Sb2Ga2NAs3 (P3m1)

Sb2Ga2NAs3 was derived from In2Ga2NAs3 (P3m1; itself made from GaAs by substitution) by replacing In by Sb.

Method
VASP relaxed the cell in r2SCAN, with PBE PAW potentials (N, Ga_d, As, Sb), a 520 eV cutoff, Gaussian smearing of 0.1 eV. A copy was also relaxed with PBEsol (VASP) and the machine-learned potential SevenNet-0.

Computing times, on virtual CPUs of a shared AMD EPYC server
Method | k-points | One run
r2SCAN (VASP) | 10×10×3 | 2.6 min on 2 CPUs
PBEsol (VASP) | 10×10×3 | 2.1 min on 1 CPU
r2SCAN-L (VASP) | 10×10×3 | 28 min on 1 CPU
HSE06 (VASP) | 10×10×4 | 53 min on 16 CPUs
SevenNet-0 | n/a | under 1 s on 1 CPU
One run is the wall time to compute the 8-atom cell from scratch, at fixed geometry with those k-points, plus any analysis of its bands, orbitals and charges, which differs between methods. HSE06 (VASP) takes its exact exchange from every second k-point along each axis.

The cell's proportions changed by 40% as it relaxed. A machine-learned potential finds that this structure, once disturbed, distorts and gains at least 26 meV per atom. The density of states is a broadened average over interpolated bands, and can be 20% or more from the value at the Fermi level itself.

Structure
The crystal is trigonal (P3m1). Its primitive cell in POSCAR format:
Sb2Ga2NAs3
1.0
3.6661 0 0
-1.8331 3.175 0
0 0 17.3433
N Ga As Sb
1 2 3 2
Direct
0 0 0.9753
0.6667 0.3333 0.5218
0.6667 0.3333 0.9806
0.6667 0.3333 0.142
0 0 0.4643
0.6667 0.3333 0.6711
0 0 0.2314
0 0 0.7616

Properties
Formation energy (eV/atom): r2SCAN gives 0.175, PBEsol gives 0.224, SevenNet-0 gives 0.120
Volume per atom (Å³): r2SCAN gives 25.23, PBEsol gives 23.51, SevenNet-0 gives 24.12
Density of states at E_F (states/eV per atom): r2SCAN gives 0.20, PBEsol gives 0.31

It has no band gap in r2SCAN. It has none in HSE06 either.

Stability
At 0 K, SevenNet-0 finds a vibration that is very soft or unstable. In r2SCAN it is unstable against its elements.